Relaxed structures: Ag3Sn

Films of Ag3Sn with (100) faces were cut to different thicknesses. Each has the bulk's composition, and bare surfaces. Indices refer to the conventional cell of the ordered crystal (Imm2). On the hexagonal axes of the simpler crystal in which Ag and Sn aren't told apart, (100) is of the type {11-20}. The in-plane lattice was held at the bulk's, and all atoms relaxed.

Ag3Sn (Imm2), relaxed in r2SCAN:
{"group": "Imm2", "cell": {"a": 3.186, "b": 9.404, "c": 5.075}, "sites": [["Ag", "2a", 0, 0, 0.0027], ["Ag", "4d", 0, 0.2544, 0.3406], ["Sn", "2b", 0, 0.5, 0.9939]]}

Ag3Sn (Imm2), relaxed in PBEsol:
{"group": "Imm2", "cell": {"a": 3.137, "b": 9.305, "c": 5.02}, "sites": [["Ag", "2a", 0, 0, 0.9976], ["Ag", "4d", 0, 0.2546, 0.6589], ["Sn", "2b", 0, 0.5, 0.0068]]}

The (100) surface of Ag3Sn (Imm2), 4.7 Å film, relaxed in r2SCAN:
12
Lattice="9.4042 0 0 0 5.0751 0 0 0 16.1374" pbc="T T F"
Sn 0 2.566 6.388
Ag 2.288 0.873 6.648
Ag 7.116 0.873 6.648
Ag 4.702 2.43 6.664
Ag 2.304 3.366 8.069
Ag 7.1 3.366 8.069
Ag 0 5.046 8.069
Sn 4.702 5.016 8.069
Ag 2.288 0.873 9.489
Ag 7.116 0.873 9.489
Ag 4.702 2.43 9.474
Sn 0 2.566 9.75

The (100) surface of Ag3Sn (Imm2), 4.7 Å film, relaxed in PBEsol:
12
Lattice="9.3052 0 0 0 5.0193 0 0 0 16.1374" pbc="T T F"
Sn 0 2.539 6.406
Ag 2.268 0.862 6.671
Ag 7.037 0.862 6.671
Ag 4.653 2.409 6.675
Ag 2.285 3.328 8.069
Ag 7.02 3.328 8.069
Ag 0 4.986 8.069
Sn 4.653 4.962 8.069
Ag 2.268 0.862 9.466
Ag 7.037 0.862 9.466
Ag 4.653 2.409 9.462
Sn 0 2.539 9.732

The (100) surface of Ag3Sn (Imm2), 6.3 Å film, relaxed in r2SCAN:
16
Lattice="9.4042 0 0 0 5.0751 0 0 0 17.706" pbc="T T F"
Sn 0 2.534 6.634
Ag 4.702 2.426 6.702
Ag 2.285 0.906 6.754
Ag 7.119 0.906 6.754
Sn 4.702 4.977 7.788
Ag 2.351 3.404 8.018
Ag 7.053 3.404 8.018
Ag 0 5.013 8.048
Ag 2.351 0.866 9.688
Ag 7.053 0.866 9.688
Ag 4.702 2.476 9.658
Sn 0 2.439 9.918
Ag 2.417 3.443 10.953
Ag 6.987 3.443 10.953
Ag 0 4.964 11.004
Sn 4.702 5.072 11.072

The (100) surface of Ag3Sn (Imm2), 6.3 Å film, relaxed in PBEsol:
16
Lattice="9.3052 0 0 0 5.0193 0 0 0 17.706" pbc="T T F"
Sn 0 2.517 6.644
Ag 4.653 2.409 6.709
Ag 2.257 0.889 6.769
Ag 7.048 0.889 6.769
Sn 4.653 4.934 7.804
Ag 2.329 3.357 8.042
Ag 6.976 3.357 8.042
Ag 0 4.96 8.07
Ag 4.653 2.45 9.636
Ag 2.324 0.847 9.664
Ag 6.982 0.847 9.664
Sn 0 2.424 9.902
Ag 2.395 3.399 10.937
Ag 6.91 3.399 10.937
Ag 0 4.918 10.997
Sn 4.653 0.007 11.062

The (100) surface of Ag3Sn (Imm2), 7.8 Å film, relaxed in r2SCAN:
20
Lattice="9.4042 0 0 0 5.0751 0 0 0 19.2747" pbc="T T F"
Sn 0 2.575 6.498
Ag 2.27 0.919 6.716
Ag 7.135 0.919 6.716
Ag 4.702 2.451 6.669
Sn 4.702 5.011 7.739
Ag 2.358 3.382 8.096
Ag 7.046 3.382 8.096
Ag 0 5.025 8.088
Ag 2.463 0.774 9.637
Ag 6.941 0.774 9.637
Sn 0 2.439 9.637
Ag 4.702 2.533 9.637
Ag 2.358 3.382 11.179
Ag 7.046 3.382 11.179
Ag 0 5.025 11.187
Sn 4.702 5.011 11.536
Ag 2.27 0.919 12.559
Ag 7.135 0.919 12.559
Ag 4.702 2.451 12.605
Sn 0 2.575 12.777

The (100) surface of Ag3Sn (Imm2), 7.8 Å film, relaxed in PBEsol:
20
Lattice="9.3052 0 0 0 5.0193 0 0 0 19.2747" pbc="T T F"
Sn 0 2.542 6.51
Ag 4.653 2.429 6.726
Ag 2.254 0.901 6.763
Ag 7.051 0.901 6.763
Sn 4.653 4.964 7.842
Ag 2.331 3.343 8.117
Ag 6.974 3.343 8.117
Ag 0 4.97 8.108
Ag 2.385 0.778 9.637
Ag 6.921 0.778 9.637
Sn 0 2.438 9.637
Ag 4.653 2.478 9.637
Ag 2.331 3.343 11.158
Ag 6.974 3.343 11.158
Ag 0 4.97 11.166
Sn 4.653 4.964 11.433
Ag 2.254 0.901 12.512
Ag 7.051 0.901 12.512
Ag 4.653 2.429 12.549
Sn 0 2.542 12.765

The (100) surface of Ag3Sn (Imm2), 9.4 Å film, relaxed in r2SCAN:
24
Lattice="9.4042 0 0 0 5.0751 0 0 0 20.8434" pbc="T T F"
Sn 0 2.604 6.345
Ag 2.249 0.927 6.741
Ag 7.156 0.927 6.741
Ag 4.702 2.444 6.716
Sn 4.702 5.001 7.727
Ag 2.345 3.392 8.067
Ag 7.059 3.392 8.067
Ag 0 5.033 8.126
Sn 0 2.483 9.578
Ag 2.394 0.785 9.694
Ag 7.011 0.785 9.694
Ag 4.702 2.507 9.66
Ag 2.309 3.323 11.15
Ag 7.096 3.323 11.15
Ag 0 5.044 11.183
Sn 4.702 5.021 11.265
Ag 4.702 2.495 12.717
Ag 2.357 0.855 12.777
Ag 7.047 0.855 12.777
Sn 0 2.464 13.117
Ag 2.454 3.464 14.102
Ag 6.951 3.464 14.102
Ag 0 4.981 14.128
Sn 4.702 0.066 14.498

The (100) surface of Ag3Sn (Imm2), 9.4 Å film, relaxed in PBEsol:
24
Lattice="9.3052 0 0 0 5.0193 0 0 0 20.8434" pbc="T T F"
Sn 0 2.567 6.427
Ag 2.231 0.908 6.803
Ag 7.074 0.908 6.803
Ag 4.653 2.422 6.751
Sn 4.653 4.955 7.809
Ag 2.323 3.353 8.116
Ag 6.983 3.353 8.116
Ag 0 4.974 8.174
Sn 0 2.467 9.63
Ag 2.344 0.787 9.702
Ag 6.962 0.787 9.702
Ag 4.653 2.467 9.653
Ag 2.309 3.296 11.142
Ag 6.996 3.296 11.142
Ag 0 4.977 11.191
Sn 4.653 4.977 11.214
Ag 2.33 0.843 12.728
Ag 6.975 0.843 12.728
Ag 4.653 2.465 12.669
Sn 0 2.445 13.034
Ag 2.421 3.418 14.04
Ag 6.884 3.418 14.04
Ag 0 4.931 14.093
Sn 4.653 0.057 14.416
